Relaxed structures: Ag4WO4

Films of Ag4WO4 with (001) faces were cut to different thicknesses. Each has the bulk's composition, and bare surfaces. Indices refer to the conventional cell of the ordered crystal (I4/mmm). The in-plane lattice was held at the bulk's, and all atoms relaxed.

The (001) surface of Ag4WO4 (I4/mmm), 4.8 Å film, relaxed in r2SCAN (VASP):
18
Lattice="7.1803 0 0 0 7.1803 0 0 0 15.4168" pbc="T T F"
O 3.59 1.741 6.361
O 1.741 3.59 6.361
O 5.439 3.59 6.361
O 3.59 5.439 6.361
Ag 1.967 0 6.51
Ag 5.214 0 6.51
Ag 0 1.967 6.51
Ag 0 5.214 6.51
W 3.59 3.59 6.714
W 0 0 8.703
Ag 3.59 1.624 8.907
Ag 1.624 3.59 8.907
Ag 5.557 3.59 8.907
Ag 3.59 5.557 8.907
O 1.849 0 9.056
O 5.332 0 9.056
O 0 1.849 9.056
O 0 5.332 9.056

The (001) surface of Ag4WO4 (I4/mmm), 4.8 Å film, relaxed in LDA (GPAW):
18
Lattice="7.0062 0 0 0 7.0062 0 0 0 15.4168" pbc="T T F"
O 3.503 1.682 6.366
O 1.682 3.503 6.366
O 5.324 3.503 6.366
O 3.503 5.324 6.366
Ag 1.921 0 6.541
Ag 5.086 0 6.541
Ag 0 1.921 6.541
Ag 0 5.086 6.541
W 3.503 3.503 6.75
W 0 0 8.667
Ag 3.503 1.583 8.876
Ag 1.583 3.503 8.876
Ag 5.424 3.503 8.876
Ag 3.503 5.424 8.876
O 1.821 0 9.05
O 5.185 0 9.05
O 0 1.821 9.05
O 0 5.185 9.05

The (001) surface of Ag4WO4 (I4/mmm), 7.3 Å film, relaxed in r2SCAN (VASP):
27
Lattice="7.1803 0 0 0 7.1803 0 0 0 17.8336" pbc="T T F"
Ag 1.919 0 6.365
Ag 5.262 0 6.365
O 3.59 1.742 6.434
Ag 0 1.919 6.365
O 1.742 3.59 6.434
O 5.439 3.59 6.434
Ag 0 5.262 6.365
O 3.59 5.439 6.434
W 3.59 3.59 6.764
W 0 0 8.917
O 1.886 0 8.917
O 5.295 0 8.917
Ag 3.59 1.62 8.917
O 0 1.886 8.917
Ag 1.62 3.59 8.917
Ag 5.56 3.59 8.917
O 0 5.295 8.917
Ag 3.59 5.56 8.917
W 3.59 3.59 11.07
O 3.59 1.742 11.399
O 1.742 3.59 11.399
O 5.439 3.59 11.399
O 3.59 5.439 11.399
Ag 1.919 0 11.469
Ag 5.262 0 11.469
Ag 0 1.919 11.469
Ag 0 5.262 11.469

The (001) surface of Ag4WO4 (I4/mmm), 7.3 Å film, relaxed in LDA (GPAW):
27
Lattice="7.0062 0 0 0 7.0062 0 0 0 17.8336" pbc="T T F"
Ag 1.876 0 6.426
Ag 5.13 0 6.426
Ag 0 1.876 6.426
Ag 0 5.13 6.426
O 3.503 1.681 6.461
O 1.681 3.503 6.461
O 5.326 3.503 6.461
O 3.503 5.326 6.461
W 3.503 3.503 6.817
W 0 0 8.917
O 1.865 0 8.917
O 5.141 0 8.917
Ag 3.503 1.585 8.917
O 0 1.865 8.917
Ag 1.585 3.503 8.917
Ag 5.421 3.503 8.917
O 0 5.141 8.917
Ag 3.503 5.421 8.917
W 3.503 3.503 11.017
Ag 1.876 0 11.407
Ag 5.13 0 11.407
O 3.503 1.681 11.372
Ag 0 1.876 11.407
O 1.681 3.503 11.372
O 5.326 3.503 11.372
Ag 0 5.13 11.407
O 3.503 5.326 11.372

The (001) surface of Ag4WO4 (I4/mmm), 9.7 Å film, relaxed in r2SCAN (VASP):
36
Lattice="7.1803 0 0 0 7.1803 0 0 0 20.2503" pbc="T T F"
O 3.59 1.727 6.253
O 1.727 3.59 6.253
O 5.454 3.59 6.253
O 3.59 5.454 6.253
Ag 1.969 0 6.398
Ag 5.211 0 6.398
Ag 0 1.969 6.398
Ag 0 5.211 6.398
W 3.59 3.59 6.559
W 0 0 8.568
Ag 3.59 1.653 8.815
Ag 1.653 3.59 8.815
Ag 5.527 3.59 8.815
Ag 3.59 5.527 8.815
O 1.838 0 8.969
O 5.342 0 8.969
O 0 1.838 8.969
O 0 5.342 8.969
O 3.59 1.752 11.281
O 1.752 3.59 11.281
O 5.429 3.59 11.281
O 3.59 5.429 11.281
Ag 1.937 0 11.435
Ag 5.243 0 11.435
Ag 0 1.937 11.435
Ag 0 5.243 11.435
W 3.59 3.59 11.682
W 0 0 13.691
Ag 3.59 1.621 13.852
Ag 1.621 3.59 13.852
Ag 5.56 3.59 13.852
Ag 3.59 5.56 13.852
O 1.863 0 13.997
O 5.317 0 13.997
O 0 1.863 13.997
O 0 5.317 13.997

The (001) surface of Ag4WO4 (I4/mmm), 9.7 Å film, relaxed in LDA (GPAW):
36
Lattice="7.0062 0 0 0 7.0062 0 0 0 20.2503" pbc="T T F"
O 3.503 1.668 6.306
O 1.668 3.503 6.306
O 5.339 3.503 6.306
O 3.503 5.339 6.306
Ag 1.92 0 6.492
Ag 5.086 0 6.492
Ag 0 1.92 6.492
Ag 0 5.086 6.492
W 3.503 3.503 6.643
W 0 0 8.599
Ag 3.503 1.612 8.83
Ag 1.612 3.503 8.83
Ag 5.394 3.503 8.83
Ag 3.503 5.394 8.83
O 1.812 0 9.029
O 5.194 0 9.029
O 0 1.812 9.029
O 0 5.194 9.029
O 3.503 1.691 11.221
O 1.691 3.503 11.221
O 5.316 3.503 11.221
O 3.503 5.316 11.221
Ag 1.891 0 11.42
Ag 5.115 0 11.42
Ag 0 1.891 11.42
Ag 0 5.115 11.42
W 3.503 3.503 11.652
W 0 0 13.607
Ag 3.503 1.583 13.758
Ag 1.583 3.503 13.758
Ag 5.423 3.503 13.758
Ag 3.503 5.423 13.758
O 1.835 0 13.944
O 5.171 0 13.944
O 0 1.835 13.944
O 0 5.171 13.944
